Monoclinic SnGe3HfSiP8 from first principles

SnGe3HfSiP8 was built from SnGe3Si2N8 (Pm; itself made from Si3N4 by substitution) by replacing 50% of the Si by Hf in an ordered pattern, then replacing N by P.

VASP relaxed the cell in PBE, with PBE PAW potentials (Si, P, Ge_d, Sn_d, Hf_pv), a 520 eV cutoff, Gaussian smearing of 0.1 eV. That geometry also served for LAK (VASP).

Computing times, on virtual CPUs of a shared server
Method | k-points | One run
PBE (VASP) | 4×9×4 | 3.3 min on 8 CPUs
LAK (VASP) | 4×9×4 | 3.4 min on 16 CPUs
One run is the wall time to compute the 14-atom cell from scratch, at fixed geometry with those k-points, plus any analysis of its bands, orbitals and charges, which differs between methods.

A machine-learned potential finds that this structure, once disturbed, distorts and gains at least 131 meV per atom. The density of states is a broadened average over interpolated bands, and can be 20% or more from the value at the Fermi level itself. The formation energy's elemental references include orthorhombic P.

data_SnGe3HfSiP8
_symmetry_space_group_name_H-M 'Pm'
_symmetry_Int_Tables_number 6
_cell_length_a 9.738
_cell_length_b 3.783
_cell_length_c 10.335
_cell_angle_alpha 90
_cell_angle_beta 116.11
_cell_angle_gamma 90
loop_
_atom_site_label
_atom_site_fract_x
_atom_site_fract_y
_atom_site_fract_z
P1 0.3589 0 0.6997
P2 0.6642 0.5 0.344
P3 0.0115 0 0.6428
P4 0.3817 0.5 0.023
P5 0.6232 0.5 0.6407
P6 0.2602 0 0.273
P7 0.9756 0.5 0.3279
P8 0.7801 0 0.9981
Hf1 0.1375 0 0.4485
Si1 0.6096 0 0.7655
Ge1 0.2662 0 0.8702
Ge2 0.3966 0.5 0.2654
Ge3 0.8405 0.5 0.5917
Sn1 0.6942 0.5 0.1094

Method | Formation energy (eV/atom) | Volume per atom (Å³) | Density of states within 0.4 eV of E_F (states/eV per atom)
PBE | 0.067 | 24.42 | 0.27
LAK | n/a | n/a | 0.20

It has no band gap in PBE. The machine-learned potential PET-OMAD-S has no result, as it relaxes the crystal to another structure.

In PBE it is unstable against its elements.